Relaxed structures: Sb8Te3Se9

A uniaxial stress strained Sb8Te3Se9 along [010]. Positive strain is tensile. Indices refer to the conventional cell of the ordered crystal (Pm). The atoms and the rest of the lattice relaxed, so that the only stress is the imposed one.

Sb8Te3Se9 (Pm), -1% uniaxial strain along [010], relaxed in PBE+D3(BJ) (VASP):
{"group": "Pm", "cell": {"a": 11.454, "b": 4.011, "c": 11.993, "beta": 90.29}, "sites": [["Sb", "1a", 0.0315, 0, 0.1476], ["Sb", "1a", 0.4644, 0, 0.6491], ["Sb", "1a", 0.6644, 0, 0.9809], ["Sb", "1a", 0.838, 0, 0.4849], ["Sb", "1b", 0.1757, 0.5, 0.5272], ["Sb", "1b", 0.3301, 0.5, 0.0158], ["Sb", "1b", 0.5328, 0.5, 0.3508], ["Sb", "1b", 0.9647, 0.5, 0.8494], ["Se", "1a", 0.057, 0, 0.6314], ["Se", "1a", 0.132, 0, 0.95], ["Se", "1a", 0.3639, 0, 0.4504], ["Se", "1a", 0.4462, 0, 0.1238], ["Se", "1b", 0.308, 0.5, 0.7163], ["Se", "1b", 0.5472, 0.5, 0.8738], ["Se", "1b", 0.6308, 0.5, 0.5507], ["Se", "1b", 0.862, 0.5, 0.0467], ["Se", "1b", 0.9521, 0.5, 0.3788], ["Te", "1a", 0.7036, 0, 0.2747], ["Te", "1a", 0.7939, 0, 0.7701], ["Te", "1b", 0.2017, 0.5, 0.2275]]}

Sb8Te3Se9 (Pm), -0.5% uniaxial strain along [010], relaxed in PBE+D3(BJ) (VASP):
{"group": "Pm", "cell": {"a": 11.433, "b": 4.031, "c": 11.98, "beta": 90.29}, "sites": [["Sb", "1a", 0.0314, 0, 0.1476], ["Sb", "1a", 0.4646, 0, 0.6491], ["Sb", "1a", 0.6643, 0, 0.9814], ["Sb", "1a", 0.8382, 0, 0.4855], ["Sb", "1b", 0.1759, 0.5, 0.5269], ["Sb", "1b", 0.3299, 0.5, 0.0152], ["Sb", "1b", 0.5328, 0.5, 0.3508], ["Sb", "1b", 0.9647, 0.5, 0.8493], ["Se", "1a", 0.0576, 0, 0.631], ["Se", "1a", 0.132, 0, 0.9498], ["Se", "1a", 0.3639, 0, 0.4502], ["Se", "1a", 0.4454, 0, 0.1234], ["Se", "1b", 0.3083, 0.5, 0.7162], ["Se", "1b", 0.5479, 0.5, 0.8742], ["Se", "1b", 0.6308, 0.5, 0.5509], ["Se", "1b", 0.862, 0.5, 0.0469], ["Se", "1b", 0.9515, 0.5, 0.3791], ["Te", "1a", 0.7034, 0, 0.2749], ["Te", "1a", 0.7941, 0, 0.7703], ["Te", "1b", 0.2014, 0.5, 0.2273]]}

Sb8Te3Se9 (Pm), +0.5% uniaxial strain along [010], relaxed in PBE+D3(BJ) (VASP):
{"group": "Pm", "cell": {"a": 11.388, "b": 4.072, "c": 11.949, "beta": 90.3}, "sites": [["Sb", "1a", 0.0311, 0, 0.1476], ["Sb", "1a", 0.4649, 0, 0.6491], ["Sb", "1a", 0.664, 0, 0.9828], ["Sb", "1a", 0.8389, 0, 0.4867], ["Sb", "1b", 0.1763, 0.5, 0.526], ["Sb", "1b", 0.3296, 0.5, 0.0139], ["Sb", "1b", 0.5328, 0.5, 0.3506], ["Sb", "1b", 0.9647, 0.5, 0.8492], ["Se", "1a", 0.0588, 0, 0.6303], ["Se", "1a", 0.1318, 0, 0.9493], ["Se", "1a", 0.3638, 0, 0.4498], ["Se", "1a", 0.4438, 0, 0.1225], ["Se", "1b", 0.3089, 0.5, 0.7159], ["Se", "1b", 0.5492, 0.5, 0.8749], ["Se", "1b", 0.6307, 0.5, 0.5515], ["Se", "1b", 0.862, 0.5, 0.0474], ["Se", "1b", 0.9503, 0.5, 0.3797], ["Te", "1a", 0.7031, 0, 0.2752], ["Te", "1a", 0.7943, 0, 0.7708], ["Te", "1b", 0.2009, 0.5, 0.2268]]}

Sb8Te3Se9 (Pm), +1% uniaxial strain along [010], relaxed in PBE+D3(BJ) (VASP):
{"group": "Pm", "cell": {"a": 11.365, "b": 4.092, "c": 11.934, "beta": 90.3}, "sites": [["Sb", "1a", 0.031, 0, 0.1476], ["Sb", "1a", 0.4651, 0, 0.6491], ["Sb", "1a", 0.6639, 0, 0.9834], ["Sb", "1a", 0.8392, 0, 0.4873], ["Sb", "1b", 0.1765, 0.5, 0.5255], ["Sb", "1b", 0.3295, 0.5, 0.0133], ["Sb", "1b", 0.5328, 0.5, 0.3505], ["Sb", "1b", 0.9646, 0.5, 0.8491], ["Se", "1a", 0.0595, 0, 0.6299], ["Se", "1a", 0.1317, 0, 0.949], ["Se", "1a", 0.3638, 0, 0.4496], ["Se", "1a", 0.443, 0, 0.122], ["Se", "1b", 0.3092, 0.5, 0.7158], ["Se", "1b", 0.5498, 0.5, 0.8753], ["Se", "1b", 0.6307, 0.5, 0.5517], ["Se", "1b", 0.862, 0.5, 0.0476], ["Se", "1b", 0.9497, 0.5, 0.3801], ["Te", "1a", 0.7029, 0, 0.2754], ["Te", "1a", 0.7944, 0, 0.771], ["Te", "1b", 0.2007, 0.5, 0.2266]]}

Sb8Te3Se9 (Pm), +1% uniaxial strain along [010], other dimensions held, relaxed in PBE+D3(BJ) (VASP):
{"group": "Pm", "cell": {"a": 11.41, "b": 4.092, "c": 11.964, "beta": 90.3}, "sites": [["Sb", "1a", 0.0311, 0, 0.1471], ["Sb", "1a", 0.4649, 0, 0.6485], ["Sb", "1a", 0.664, 0, 0.9824], ["Sb", "1a", 0.8391, 0, 0.4865], ["Sb", "1b", 0.1766, 0.5, 0.5263], ["Sb", "1b", 0.3296, 0.5, 0.0142], ["Sb", "1b", 0.5328, 0.5, 0.3511], ["Sb", "1b", 0.9647, 0.5, 0.8497], ["Se", "1a", 0.0594, 0, 0.6298], ["Se", "1a", 0.1316, 0, 0.9492], ["Se", "1a", 0.3639, 0, 0.4497], ["Se", "1a", 0.4433, 0, 0.122], ["Se", "1b", 0.3096, 0.5, 0.7154], ["Se", "1b", 0.5497, 0.5, 0.8754], ["Se", "1b", 0.6304, 0.5, 0.5517], ["Se", "1b", 0.8622, 0.5, 0.0475], ["Se", "1b", 0.9498, 0.5, 0.3802], ["Te", "1a", 0.7023, 0, 0.2758], ["Te", "1a", 0.795, 0, 0.7712], ["Te", "1b", 0.2002, 0.5, 0.2263]]}
